Tetragonal La2PO2 from first principles

This crystal was modelled from La2BiO2 (I4/mmm) by replacing Bi by P.

We optimised the atoms and lattice with plane-wave r2SCAN in our DFT code, keeping the symmetry. For comparison we relaxed it with PBEsol (our DFT code) and the machine-learned potential MACE-MPA-0.

Computing times, on virtual CPUs of a shared AMD EPYC server
Method | k-points | One run
r2SCAN (our DFT code) | 10×10×10 | 31 s on 1 CPU
r2SCAN (VASP) | 10×10×10 | not given
PBEsol (our DFT code) | 10×10×10 | 23 s on 1 CPU
r2SCAN (our DFT code, second run) | 10×10×10 | 23 s on 1 CPU
HSE06 (our DFT code) | 8×8×8 | 36 s on 4 CPUs
MACE-MPA-0 | n/a | under 1 s on 1 CPU
One run is the wall time to compute the 5-atom cell from scratch, at fixed geometry with those k-points, plus any analysis of its bands, orbitals and charges, which differs between methods.

The formation energy's elemental references include orthorhombic P. The density of states is a broadened average over interpolated bands, and can be 20% or more from the value at the Fermi level itself.

{"space_group": "I4/mmm (No. 139)", "abc_angstrom": [3.96, 3.96, 13.319], "angles": [90, 90, 90], "sites": [["O", "4d", 0, 0.5, 0.25], ["La", "4e", 0, 0, 0.3453], ["P", "2a", 0, 0, 0]]}

Formation energy (eV/atom): r2SCAN gives −2.824, PBEsol gives −2.613
Volume per atom (Å³): r2SCAN gives 20.88, PBEsol gives 20.11, MACE-MPA-0 gives 20.16
Bulk modulus (GPa): MACE-MPA-0 gives 95
Density of states at E_F (states/eV per atom): r2SCAN gives 0.25, PBEsol gives 0.27

It has no band gap in r2SCAN, and the states at the Fermi level are mainly P p. It has none in HSE06 either.

At 0 K, MACE-MPA-0 finds no imaginary vibration in a supercell of 20 atoms.